Ca3LaTa3O12 (R3m)

This crystal was built from Sr3LaTa3O12 (R3m) by replacing Sr by Ca.

Structure relaxed by PBEsol in the program VASP. Also run on that structure: the hybrid HSE06@PBE (GPAW). Relaxed separately: the machine-learned potential SevenNet-0.

Computing times, on virtual CPUs of a shared server
Method | k-points | One run
PBEsol (VASP) | 4×4×4 | not given
HSE06@PBE (GPAW) | 3×3×3 | 21 min on 8 CPUs
SevenNet-0 | n/a | under 1 s on 1 CPU
One run is the wall time to compute the 19-atom cell from scratch, at fixed geometry with those k-points, plus any analysis of its bands, orbitals and charges, which differs between methods.

A machine-learned potential finds that this structure, once disturbed, distorts and gains at least 75 meV per atom.

Band gap (eV): PBEsol gives 3.12, HSE06@PBE gives 4.92
Formation energy (eV/atom): PBEsol gives −3.125, SevenNet-0 gives −3.067
Volume per atom (Å³): PBEsol gives 12.58, SevenNet-0 gives 13.03
Harmonic-mean electron mass (m_e): PBEsol gives 0.737
Harmonic-mean hole mass (m_e): PBEsol gives 1.35

In PBEsol the gap is direct; the valence edge is mainly O p; the conduction edge is mainly Ta d.

At 0 K, SevenNet-0 finds it unstable, with imaginary vibration at the zone centre (down to 194i cm⁻¹).

The crystal is trigonal (R3m). Its primitive cell in extended XYZ format, in Å:
19
Lattice="-5.5615 0 0 2.7807 -4.8164 0 2.7807 1.6055 8.9201" pbc="T T T"
O 4.183 -2.415 7.764
O 2.781 0.014 7.764
O 1.378 -2.415 7.764
O -4.156 -0.812 1.112
O -2.781 -3.193 1.112
O -1.406 -0.812 1.112
O 1.336 -0.771 5.588
O 2.781 -3.274 5.588
O -1.336 -0.771 5.588
O -1.328 -2.444 3.319
O -2.781 0.073 3.319
O 1.328 -2.444 3.319
Ca 0 0 3.817
Ca 0 -3.211 1.508
Ca 0 0 7.448
La 0 -3.211 5.186
Ta 2.781 -1.605 6.518
Ta -2.781 -1.605 2.425
Ta 0 0 0.027

Ca has 3 O at 2.35 to 2.42 Å; La has 3 O at 2.42 Å; Ta has 6 O at 1.90 to 2.06 Å.